Relaxed structures: CsPbBr3

Biaxial strain was applied to CsPbBr3 in the (010) plane. Positive strain is tensile. The atoms and the rest of the lattice relaxed, so that the only stress is the imposed one.

CsPbBr3 (Pnma), -0.5% biaxial strain in the (010) plane, relaxed in r2SCAN (VASP):
{"group": "Pnma", "cell": {"a": 9.801, "b": 4.63, "c": 16.857}, "sites": [["Br", "4c", 0.0275, 0.25, 0.8873], ["Br", "4c", 0.1643, 0.25, 0.4991], ["Br", "4c", 0.1979, 0.75, 0.7116], ["Cs", "4c", 0.088, 0.75, 0.3284], ["Pb", "4c", 0.1638, 0.25, 0.0619]]}

CsPbBr3 (Pnma), -0.5% biaxial strain in the (010) plane, relaxed in PBEsol (GPAW):
{"group": "Pnma", "cell": {"a": 9.641, "b": 4.564, "c": 16.587}, "sites": [["Br", "4c", 0.029, 0.25, 0.8872], ["Br", "4c", 0.1616, 0.25, 0.4989], ["Br", "4c", 0.1973, 0.75, 0.7136], ["Cs", "4c", 0.0865, 0.75, 0.3279], ["Pb", "4c", 0.164, 0.25, 0.0617]]}

CsPbBr3 (Pnma), -1% biaxial strain in the (010) plane, relaxed in r2SCAN (VASP):
{"group": "Pnma", "cell": {"a": 9.752, "b": 4.65, "c": 16.772}, "sites": [["Br", "4c", 0.0272, 0.25, 0.8869], ["Br", "4c", 0.1644, 0.25, 0.499], ["Br", "4c", 0.1967, 0.75, 0.7123], ["Cs", "4c", 0.0885, 0.75, 0.3286], ["Pb", "4c", 0.1639, 0.25, 0.0621]]}

CsPbBr3 (Pnma), -1% biaxial strain in the (010) plane, relaxed in PBEsol (GPAW):
{"group": "Pnma", "cell": {"a": 9.593, "b": 4.584, "c": 16.504}, "sites": [["Br", "4c", 0.0288, 0.25, 0.8868], ["Br", "4c", 0.1619, 0.25, 0.4989], ["Br", "4c", 0.1961, 0.75, 0.7143], ["Cs", "4c", 0.0871, 0.75, 0.3281], ["Pb", "4c", 0.1641, 0.25, 0.0619]]}

CsPbBr3 (Pnma), -1.5% biaxial strain in the (010) plane, relaxed in r2SCAN (VASP):
{"group": "Pnma", "cell": {"a": 9.703, "b": 4.671, "c": 16.688}, "sites": [["Br", "4c", 0.0269, 0.25, 0.8865], ["Br", "4c", 0.1648, 0.25, 0.4989], ["Br", "4c", 0.1956, 0.75, 0.7129], ["Cs", "4c", 0.0891, 0.75, 0.3288], ["Pb", "4c", 0.1639, 0.25, 0.0624]]}

CsPbBr3 (Pnma), -1.5% biaxial strain in the (010) plane, relaxed in PBEsol (GPAW):
{"group": "Pnma", "cell": {"a": 9.545, "b": 4.605, "c": 16.42}, "sites": [["Br", "4c", 0.0282, 0.25, 0.8864], ["Br", "4c", 0.162, 0.25, 0.4987], ["Br", "4c", 0.1947, 0.75, 0.7149], ["Cs", "4c", 0.0878, 0.75, 0.3283], ["Pb", "4c", 0.1643, 0.25, 0.0621]]}

CsPbBr3 (Pnma), -1.5% biaxial strain in the (010) plane, other dimensions held, relaxed in r2SCAN (VASP):
{"group": "Pnma", "cell": {"a": 9.703, "b": 4.61, "c": 16.688}, "sites": [["Br", "4c", 0.0289, 0.25, 0.8859], ["Br", "4c", 0.1635, 0.25, 0.4989], ["Br", "4c", 0.1962, 0.75, 0.7128], ["Cs", "4c", 0.0886, 0.75, 0.3288], ["Pb", "4c", 0.1633, 0.25, 0.0623]]}

CsPbBr3 (Pnma), -1.5% biaxial strain in the (010) plane, other dimensions held, relaxed in PBEsol (GPAW):
{"group": "Pnma", "cell": {"a": 9.545, "b": 4.545, "c": 16.42}, "sites": [["Br", "4c", 0.0307, 0.25, 0.8857], ["Br", "4c", 0.1608, 0.25, 0.4987], ["Br", "4c", 0.1955, 0.75, 0.7149], ["Cs", "4c", 0.0872, 0.75, 0.3284], ["Pb", "4c", 0.1635, 0.25, 0.0623]]}
